Relaxed structures: Sb2AsS2

In Sb2AsS2, one Sb atom in 12 (3-fold site) was replaced by Fe, Ag or Au. All runs used one cell of 30 atoms, in which the atoms and the lattice relaxed.

Fe substituting for Sb (3-fold site) in Sb2AsS2 (C2/m), 1 in 12, spin-polarized, relaxed in r2SCAN+D3(BJ):
30
Lattice="5.3468 -5.9183 -0.1731 -5.3468 -5.9183 0.1731 -5.0409 0 -11.2921" pbc="T T T"
S -6.431 -9.777 -10.381
S -6.51 -5.918 -10.404
S -6.431 -2.059 -10.381
Sb -3.468 -7.858 -10.153
Sb -3.468 -3.979 -10.153
Sb -8.942 -5.918 -10.139
S -3.405 -9.886 -8.384
S -2.884 -5.918 -8.388
S -3.405 -1.95 -8.384
Sb -6.381 -7.876 -7.446
Sb -6.381 -3.961 -7.446
Fe -0.996 -5.918 -7.137
As -1.332 -7.939 -5.79
As -1.332 -3.897 -5.79
As 1.48 -5.918 -5.748
As -6.775 -5.918 -5.648
As -3.733 -7.883 -5.484
As -3.733 -3.954 -5.484
Sb 1.168 -7.884 -3.91
Sb 1.168 -3.953 -3.91
Sb -4.043 -5.918 -3.668
S -1.746 -9.91 -2.957
S -1.746 -1.927 -2.957
S -1.693 -5.918 -2.939
Sb 3.859 -5.918 -1.41
Sb -1.448 -7.914 -1.063
Sb -1.448 -3.922 -1.063
S 1.486 -5.918 -0.907
S -3.871 -7.922 -0.757
S -3.871 -3.914 -0.757

Fe substituting for Sb (3-fold site) in Sb2AsS2 (C2/m), 1 in 12, spin-polarized, relaxed in rVV10:
30
Lattice="5.4104 -5.9941 -0.1809 -5.4104 -5.9941 0.1809 -5.089 0 -11.4312" pbc="T T T"
S -6.438 -9.917 -10.505
S -6.55 -5.994 -10.509
S -6.438 -2.071 -10.505
Sb -3.443 -7.958 -10.207
Sb -9.042 -5.994 -10.219
Sb -3.443 -4.03 -10.207
S -3.442 -9.983 -8.464
S -3.442 -2.005 -8.464
S -2.793 -5.994 -8.323
Sb -6.396 -8.012 -7.545
Sb -6.396 -3.976 -7.545
Fe -0.932 -5.994 -7.207
As -1.355 -7.889 -5.897
As 1.407 -5.994 -5.855
As -1.355 -4.099 -5.897
As -6.895 -5.994 -5.734
As -3.841 -7.964 -5.578
As -3.841 -4.024 -5.578
Sb 1.174 -8.001 -3.949
Sb 1.174 -3.987 -3.949
Sb -4.156 -5.994 -3.699
S -1.739 -10.015 -3.071
S -1.739 -1.973 -3.071
S -1.737 -5.994 -2.988
Sb 3.873 -5.994 -1.472
Sb -1.472 -8.007 -1.085
Sb -1.472 -3.981 -1.085
S 1.463 -5.994 -1.01
S 1.466 -9.928 -0.924
S 1.466 -2.061 -0.924

Fe substituting for Sb (3-fold site) in Sb2AsS2 (C2/m), 1 in 12, spin-polarized, relaxed in r2SCAN+rVV10:
30
Lattice="5.3574 -5.9254 -0.1728 -5.3574 -5.9254 0.1728 -5.0522 0 -11.3093" pbc="T T T"
S -6.445 -9.791 -10.397
S -6.523 -5.925 -10.419
S -6.445 -2.06 -10.397
Sb -3.475 -7.868 -10.17
Sb -8.958 -5.925 -10.152
Sb -3.475 -3.982 -10.17
S -3.413 -9.897 -8.395
S -2.896 -5.925 -8.399
S -3.413 -1.954 -8.395
Sb -6.395 -7.886 -7.458
Sb -6.395 -3.965 -7.458
Fe -1.006 -5.925 -7.149
As -1.335 -7.948 -5.796
As 1.483 -5.925 -5.757
As -1.335 -3.903 -5.796
As -6.789 -5.925 -5.655
As -3.741 -7.893 -5.493
As -3.741 -3.958 -5.493
Sb 1.174 -7.893 -3.915
Sb 1.174 -3.958 -3.915
Sb -4.05 -5.925 -3.673
S -1.747 -9.921 -2.964
S -1.747 -1.93 -2.964
S -1.696 -5.925 -2.945
Sb 3.866 -5.925 -1.41
Sb -1.452 -7.924 -1.066
Sb -1.452 -3.927 -1.066
S 1.488 -5.925 -0.911
S -3.878 -7.932 -0.759
S -3.878 -3.919 -0.759

Ag substituting for Sb (3-fold site) in Sb2AsS2 (C2/m), 1 in 12, relaxed in r2SCAN+D3(BJ):
30
Lattice="5.4808 -5.8589 -0.0441 -5.4808 -5.8589 0.0441 -5.4322 0 -11.2195" pbc="T T T"
S -6.988 -5.859 -10.283
S -1.59 -7.643 -10.15
S -1.59 -4.075 -10.15
Sb -9.395 -5.859 -10.143
Sb -4.067 -7.757 -9.97
Sb -4.067 -3.961 -9.97
S -4.084 -5.859 -8.294
S -3.718 -9.741 -8.211
S -3.718 -1.977 -8.211
Ag -1.469 -5.859 -7.89
Sb -6.778 -7.878 -7.581
Sb -6.778 -3.839 -7.581
As -1.397 -7.617 -5.908
As -1.397 -4.101 -5.908
As -6.879 -5.859 -5.755
As -3.777 -7.758 -5.51
As 1.69 -5.859 -5.542
As -3.777 -3.96 -5.51
Sb 1.457 -7.834 -3.753
Sb 1.457 -3.884 -3.753
Sb -4.125 -5.859 -3.662
S -1.68 -9.721 -2.913
S -1.671 -5.859 -2.925
S -1.68 -1.997 -2.913
Sb -1.511 -7.789 -1.14
Sb -1.511 -3.929 -1.14
S -3.916 -7.776 -0.856
S 1.484 -5.859 -0.893
Sb 3.912 -5.859 -0.92
S -3.916 -3.942 -0.856

Ag substituting for Sb (3-fold site) in Sb2AsS2 (C2/m), 1 in 12, relaxed in rVV10:
30
Lattice="5.5459 -5.9942 -0.0321 -5.5459 -5.9942 0.0321 -5.5225 0 -11.3944" pbc="T T T"
S -7.071 -5.994 -10.437
S -1.582 -7.829 -10.329
S -1.582 -4.16 -10.329
Sb -9.523 -5.994 -10.247
Sb -4.102 -7.939 -10.131
Sb -4.102 -4.05 -10.131
S -4.135 -5.994 -8.416
S -3.792 -9.963 -8.312
S -3.792 -2.026 -8.312
Ag -1.487 -5.994 -7.98
Sb -6.854 -8.062 -7.708
Sb -6.854 -3.927 -7.708
As -1.42 -7.805 -5.965
As -1.42 -4.183 -5.965
As -6.973 -5.994 -5.842
As -3.869 -7.939 -5.598
As 1.659 -5.994 -5.629
As -3.869 -4.05 -5.598
Sb 1.439 -8.009 -3.787
Sb 1.439 -3.979 -3.787
Sb -4.211 -5.994 -3.706
S -1.688 -9.944 -2.993
S -1.696 -5.994 -2.992
S -1.688 -2.044 -2.993
Sb -1.551 -7.972 -1.166
Sb -1.551 -4.017 -1.166
Sb 3.96 -5.994 -0.997
S -4.003 -7.958 -0.88
S 1.482 -5.994 -0.929
S -4.003 -4.031 -0.88

Ag substituting for Sb (3-fold site) in Sb2AsS2 (C2/m), 1 in 12, relaxed in r2SCAN+rVV10:
30
Lattice="5.4913 -5.8639 -0.0439 -5.4913 -5.8639 0.0439 -5.443 0 -11.2382" pbc="T T T"
S -7.002 -5.864 -10.3
S -1.594 -7.649 -10.166
Sb -9.413 -5.864 -10.156
S -1.594 -4.079 -10.166
Sb -4.073 -7.764 -9.986
Sb -4.073 -3.963 -9.986
S -4.095 -5.864 -8.305
S -3.724 -9.748 -8.221
S -3.724 -1.979 -8.221
Ag -1.48 -5.864 -7.907
Sb -6.79 -7.887 -7.596
Sb -6.79 -3.841 -7.596
As -1.399 -7.616 -5.919
As -1.399 -4.111 -5.919
As -6.892 -5.864 -5.765
As 1.692 -5.864 -5.556
As -3.784 -7.762 -5.521
As -3.784 -3.966 -5.521
Sb 1.462 -7.841 -3.762
Sb 1.462 -3.887 -3.762
Sb -4.132 -5.864 -3.667
S -1.682 -9.73 -2.919
S -1.675 -5.864 -2.928
S -1.682 -1.998 -2.919
Sb -1.517 -7.795 -1.139
Sb -1.517 -3.932 -1.139
S -3.924 -7.783 -0.855
S 1.486 -5.864 -0.895
Sb 3.918 -5.864 -0.926
S -3.924 -3.945 -0.855

Au substituting for Sb (3-fold site) in Sb2AsS2 (C2/m), 1 in 12, relaxed in r2SCAN+D3(BJ):
30
Lattice="5.3026 -6.0319 -0.145 -5.3026 -6.0319 0.145 -5.0521 0 -11.1465" pbc="T T T"
S -6.545 -6.032 -10.325
S -6.4 -9.939 -10.234
S -6.4 -2.124 -10.234
Sb -9 -6.032 -10.075
Sb -3.452 -7.972 -9.917
Sb -3.452 -4.091 -9.917
S -3.447 -10.084 -8.303
S -3.447 -1.98 -8.303
S -2.925 -6.032 -8.12
Sb -6.373 -7.947 -7.462
Sb -6.373 -4.117 -7.462
Au -0.886 -6.032 -6.811
As -1.278 -8.284 -5.771
As -1.278 -3.78 -5.771
As -6.845 -6.032 -5.665
As -3.691 -8.052 -5.477
As 1.332 -6.032 -5.477
As -3.691 -4.012 -5.477
Sb 1.096 -8.142 -3.776
Sb 1.096 -3.922 -3.776
Sb -3.951 -6.032 -3.699
S -1.742 -10.123 -2.975
S -1.742 -1.941 -2.975
S -1.636 -6.032 -2.929
Sb 3.803 -6.032 -1.448
Sb -1.444 -8.067 -1.037
Sb -1.444 -3.997 -1.037
S 1.457 -6.032 -0.91
S -3.865 -8.092 -0.771
S -3.865 -3.972 -0.771

Au substituting for Sb (3-fold site) in Sb2AsS2 (C2/m), 1 in 12, relaxed in rVV10:
30
Lattice="5.394 -6.1472 -0.1392 -5.394 -6.1472 0.1392 -5.1571 0 -11.3582" pbc="T T T"
S -6.657 -6.147 -10.505
S -6.516 -10.155 -10.437
S -6.516 -2.139 -10.437
Sb -9.155 -6.147 -10.224
Sb -3.528 -8.117 -10.112
Sb -3.528 -4.178 -10.112
S -3.533 -10.269 -8.44
S -3.533 -2.025 -8.44
S -3.026 -6.147 -8.271
Sb -6.488 -8.118 -7.626
Sb -6.488 -4.177 -7.626
Au -0.908 -6.147 -6.976
As -1.318 -8.439 -5.861
As -1.318 -3.855 -5.861
As -6.922 -6.147 -5.78
As -3.789 -8.205 -5.581
As 1.363 -6.147 -5.592
As -3.789 -4.089 -5.581
Sb 1.13 -8.285 -3.82
Sb 1.13 -4.01 -3.82
Sb -4.036 -6.147 -3.746
S -1.747 -10.309 -3.045
S -1.654 -6.147 -2.999
S -1.747 -1.986 -3.045
Sb 3.865 -6.147 -1.445
Sb -1.491 -8.223 -1.079
Sb -1.491 -4.071 -1.079
S 1.456 -6.147 -0.939
S -3.956 -8.245 -0.806
S -3.956 -4.05 -0.806

Au substituting for Sb (3-fold site) in Sb2AsS2 (C2/m), 1 in 12, relaxed in r2SCAN+rVV10:
30
Lattice="5.311 -6.0447 -0.1438 -5.311 -6.0447 0.1438 -5.063 0 -11.1573" pbc="T T T"
S -6.559 -6.045 -10.335
S -6.411 -9.961 -10.241
S -6.411 -2.129 -10.241
Sb -9.017 -6.045 -10.083
Sb -3.459 -7.99 -9.925
Sb -3.459 -4.1 -9.925
S -3.457 -10.107 -8.309
S -3.457 -1.983 -8.309
S -2.93 -6.045 -8.121
Sb -6.386 -7.962 -7.471
Sb -6.386 -4.127 -7.471
Au -0.889 -6.045 -6.815
As -1.28 -8.3 -5.78
As -1.28 -3.789 -5.78
As -6.862 -6.045 -5.671
As -3.696 -8.069 -5.486
As 1.329 -6.045 -5.479
As -3.696 -4.021 -5.486
Sb 1.097 -8.162 -3.78
Sb 1.097 -3.928 -3.78
Sb -3.956 -6.045 -3.705
S -1.745 -10.145 -2.983
S -1.745 -1.945 -2.983
S -1.636 -6.045 -2.935
Sb 3.807 -6.045 -1.451
Sb -1.448 -8.085 -1.038
Sb -1.448 -4.005 -1.038
S 1.459 -6.045 -0.911
S -3.872 -8.111 -0.772
S -3.872 -3.979 -0.772
